Computed properties of Ti2AgAl (I4/mmm)

Ti2AgAl was derived from Ti2CuAl (I4/mmm; itself made from TiAl by substitution) by replacing Cu by Ag.

We optimised the atoms and lattice with plane-wave PBEsol in our DFT code, keeping the symmetry. We then ran PBE (GPAW) on the result. For comparison we relaxed it with the machine-learned potential PET-OMat-S.

Computing times, on virtual CPUs of a shared Intel Xeon (Granite Rapids) server
Method | k-points | One run
PBEsol (our DFT code) | 12×12×12 | 2.1 min on 1 CPU
PBE (GPAW) | 12×12×12 | not given
PET-OMat-S | n/a | under 1 s on 1 CPU
One run is the wall time to compute the 4-atom cell from scratch, at fixed geometry with those k-points, plus any analysis of its bands, orbitals and charges, which differs between methods.

PBEsol: This metal's shear constants change too much with the k-mesh or smearing to give. The plasma energy is the unscreened one, from the bands' slopes on the Fermi surface, which was sampled on a fine grid of its own, and not on the k-mesh. It is not the plasmon's energy, which is shifted by transitions between bands. Among metals that have been measured, Drude fits to optical data mostly come within 10% of such values for simple and noble metals. They are up to about 40% lower for transition metals and their compounds, and lower still for strongly correlated ones. The mean over directions is a root mean square. The spins were started parallel, and another order may lie lower.

Property | PBEsol | PET-OMat-S | PBE
Formation energy (eV/atom) | −0.200 | −0.170 | n/a
Spin moment per atom (μB) | 0.16 | n/a | 0.29
Volume per atom (Å³) | 16.02 | 16.74 | n/a
Drude plasma energy (mean over directions), in eV | 4.92 | n/a | n/a

It has no band gap in PBEsol, and the states at the Fermi level are mainly Ti d. All-electron LDA in the program FLEUR disagrees on the spin moment per atom, giving 0.00 μB. Local-orbital LDA in the program SIESTA disagrees on the spin moment per atom, giving 0.00 μB.

At 0 K, PET-OMat-S finds no imaginary vibration in a supercell of 32 atoms.

The crystal is tetragonal, I4/mmm (No. 139), with a = 3.934 Å, c = 8.284 Å. Its sites are Al 2a (0, 0, 0); Ti 4d (0, 1/2, 1/4); Ag 2b (0, 0, 1/2).